Computed properties of Hf3CoNiSi3 (Cmc21)

Hf3CoNiSi3 was modelled from Hf3Co2Si3 (Cmcm) by replacing 50% of the Co by Ni in an ordered pattern.

Method
We optimised the atoms and lattice with plane-wave r2SCAN in our DFT code, keeping the symmetry. We then ran LDA (VASP) on the result. For comparison we relaxed it with PBEsol (our DFT code) and the machine-learned potential SevenNet-l3i5.

Computing times, on virtual CPUs of a shared Intel Xeon (Granite Rapids) server
Method | k-points | One run
r2SCAN (our DFT code) | 9×9×3 | 2.5 min on 8 CPUs
r2SCAN (VASP) | 9×9×3 | not given
PBEsol (our DFT code) | 9×9×3 | 2.1 min on 6 CPUs
LDA (VASP) | 9×9×3 | not given
r2SCAN+rVV10 (our DFT code) | 9×9×3 | 2.3 min on 6 CPUs
SevenNet-l3i5 | n/a | under 1 s on 1 CPU
One run is the wall time to compute the 16-atom cell from scratch, at fixed geometry with those k-points, plus any analysis of its bands, orbitals and charges, which differs between methods.

The properties listed below are for a state with no moment on Co or Ni. The density of states is a broadened average over interpolated bands, and can be 20% or more from the value at the Fermi level itself.

Structure
{"space_group": "Cmc21 (No. 36)", "abc_angstrom": [3.807, 9.883, 12.764], "angles": [90, 90, 90], "sites": [["Si", "4a", 0, 0.3913, 0.0408], ["Si", "4a", 0, 0.3887, 0.4575], ["Si", "4a", 0, 0.6647, 0.2509], ["Ni", "4a", 0, 0.2192, 0.5835], ["Co", "4a", 0, 0.2209, 0.9173], ["Hf", "4a", 0, 0.0744, 0.117], ["Hf", "4a", 0, 0.0736, 0.382], ["Hf", "4a", 0, 0.3658, 0.2511]]}

Properties
Method | Formation energy (eV/atom) | Volume per atom (Å³) | Bulk modulus (GPa) | Density of states within 0.4 eV of E_F (states/eV per atom)
r2SCAN | −0.858 | 15.01 | n/a | 0.56
PBEsol | −0.926 | 14.82 | n/a | 0.61
SevenNet-l3i5 | −0.882 | 15.25 | 179 | n/a
LDA | n/a | n/a | n/a | 0.62

It has no band gap in r2SCAN, and the states at the Fermi level are mainly Hf d and Co d.

Stability
At 0 K, SevenNet-l3i5 finds no imaginary vibration in a supercell of 64 atoms. Its r2SCAN energy of mixing from Hf3Co2Si3 and Hf3Ni2Si3 in the Cmcm structure is +3 meV/atom.